Trigonal Cr3Nb3Al2C4 from first principles

This crystal was derived from Ta3Nb3Al2C4 (P-3m1; itself made from Nb3AlC2 by substitution) by replacing Ta by Cr.

Method
The DFT code relaxed the cell in PBE, with the DFT code's soft PAW datasets, plane waves to 420 eV, Gaussian smearing of 0.1 eV. A copy was also relaxed with the machine-learned potential PET-OMat-S.

Computing times, on virtual CPUs of a shared Intel Xeon (Granite Rapids) server
Method | k-points | One run
PBE | 12×12×2 | 77 s on 2 CPUs
PET-OMat-S | n/a | under 1 s on 1 CPU
One run is the wall time to compute the 12-atom cell from scratch, at fixed geometry with those k-points, plus any analysis of its bands, orbitals and charges, which differs between methods.

The density of states is a broadened average over interpolated bands, and can be 20% or more from the value at the Fermi level itself. The formation energy's elemental references include diamond-cubic C. Bulk Cr3Nb3Al2C4 was computed with parallel spins. At its relaxed geometry under PBE, the lower of two antiparallel starts ends within 15 meV per magnetic atom, so the true order is left open.

Properties
Formation energy (eV/atom): PBE gives −0.306, PET-OMat-S gives −0.268
Spin moment per atom (μB): PBE gives 0.36
Volume per atom (Å³): PBE gives 12.18, PET-OMat-S gives 12.17
Bulk modulus (GPa): PBE gives 150, PET-OMat-S gives 161
Density of states within 0.4 eV of E_F (states/eV per atom): PBE gives 0.65
Shear modulus (GPa): PBE gives 105, PET-OMat-S gives 106
Highest phonon at Γ (cm⁻¹): PBE gives 628, PET-OMat-S gives 622

It has no band gap in PBE, and the states at the Fermi level are mainly Cr d and Nb d.

Stability
At 0 K, PBE finds no imaginary vibration at the zone centre.

Structure
The crystal is trigonal, P-3m1 (No. 164), with a = 3.052 Å, c = 18.126 Å. Its sites are C 2d (2/3, 1/3, 0.4231), 2d (2/3, 1/3, 0.0628); Al 2c (0, 0, 0.2567); Nb 2d (1/3, 2/3, 0.1301), 1b (0, 0, 1/2); Cr 2d (1/3, 2/3, 0.3723), 1a (0, 0, 0).